Relaxed structures: CaBe2Ge2

The amount of Ga in CaBe2Ge2 was varied, by putting it in place of one Ge atom (4-fold site) in cells of 20 and 10 atoms. In each cell the atoms and the lattice relaxed.

Ga substituting for Ge (4-fold site) in CaBe2Ge2 (P4/nmm), 12.5% Ga, relaxed in PBE (VASP):
{"group": "I-42m", "cell": {"a": 5.669, "c": 19.879}, "sites": [["Be", "4d", 0, 0.5, 0.25], ["Be", "4e", 0, 0, 0.2496], ["Be", "8i", 0.25, 0.25, 0.5683], ["Ca", "8i", 0.2485, 0.2485, 0.8725], ["Ga", "2a", 0, 0, 0], ["Ge", "2b", 0, 0, 0.5], ["Ge", "4c", 0, 0.5, 0], ["Ge", "8i", 0.2487, 0.2487, 0.6841]]}

Ga substituting for Ge (4-fold site) in CaBe2Ge2 (P4/nmm), 25% Ga, relaxed in PBE (VASP):
10
Lattice="3.9828 0 0 0 3.9828 0 0 0 10.0285" pbc="T T T"
Ge 0 0 0
Ga 1.991 1.991 0
Be 1.991 0 1.385
Ca 0 1.991 2.551
Ge 1.991 0 3.693
Be 0 0 5.014
Be 1.991 1.991 5.014
Ge 0 1.991 6.335
Ca 1.991 0 7.477
Be 0 1.991 8.643
